Relaxed structures: PbMoO4

Films of PbMoO4 with (001) faces were cut to different thicknesses. Each has the bulk's composition, and bare surfaces. The in-plane lattice was held at the bulk's, and all atoms relaxed.

The (001) surface of PbMoO4 (I41/a), 6.0 Å film, relaxed in PBEsol (Quantum ESPRESSO):
12
Lattice="5.4226 0 0 0 5.4226 0 0 0 17.9557" pbc="T T F"
O 3.513 1.124 6.637
O 1.91 4.299 6.637
Pb 0 2.711 7.589
Mo 2.711 0 7.679
O 1.393 0.931 8.573
O 4.029 4.491 8.573
O 4.029 1.78 9.383
O 1.393 3.643 9.383
Mo 2.711 2.711 10.276
Pb 0 0 10.367
O 1.91 1.588 11.319
O 3.513 3.835 11.319

The (001) surface of PbMoO4 (I41/a), 9.0 Å film, relaxed in PBEsol (Quantum ESPRESSO):
18
Lattice="5.4226 0 0 0 5.4226 0 0 0 20.9458" pbc="T T F"
O 3.536 1.16 6.596
O 1.887 4.262 6.596
Mo 2.711 0 7.599
Pb 0 2.711 7.592
O 1.416 0.878 8.529
O 4.006 4.544 8.529
O 3.982 1.935 9.492
O 1.441 3.487 9.492
Pb 0 0 10.473
Mo 2.711 2.711 10.473
O 1.935 1.441 11.454
O 3.487 3.982 11.454
O 4.544 1.416 12.417
O 0.878 4.006 12.417
Mo 0 2.711 13.346
Pb 2.711 0 13.354
O 1.16 1.887 14.35
O 4.262 3.536 14.35

The (001) surface of PbMoO4 (I41/a), 12.0 Å film, relaxed in PBEsol (Quantum ESPRESSO):
24
Lattice="5.4226 0 0 0 5.4226 0 0 0 23.9359" pbc="T T F"
O 3.538 1.133 6.606
O 1.885 4.29 6.606
Mo 2.711 0 7.629
Pb 0 2.711 7.576
O 1.424 0.913 8.555
O 3.998 4.509 8.555
O 4.033 1.878 9.419
O 1.39 3.545 9.419
Mo 2.711 2.711 10.333
Pb 0 0 10.431
O 1.987 1.488 11.364
O 3.436 3.935 11.364
O 4.698 1.488 12.571
O 0.724 3.935 12.571
Pb 2.711 0 13.505
Mo 0 2.711 13.603
O 1.321 1.878 14.517
O 4.101 3.545 14.517
O 4.136 0.913 15.38
O 1.287 4.509 15.38
Mo 0 0 16.307
Pb 2.711 2.711 16.36
O 0.826 1.133 17.33
O 4.596 4.29 17.33
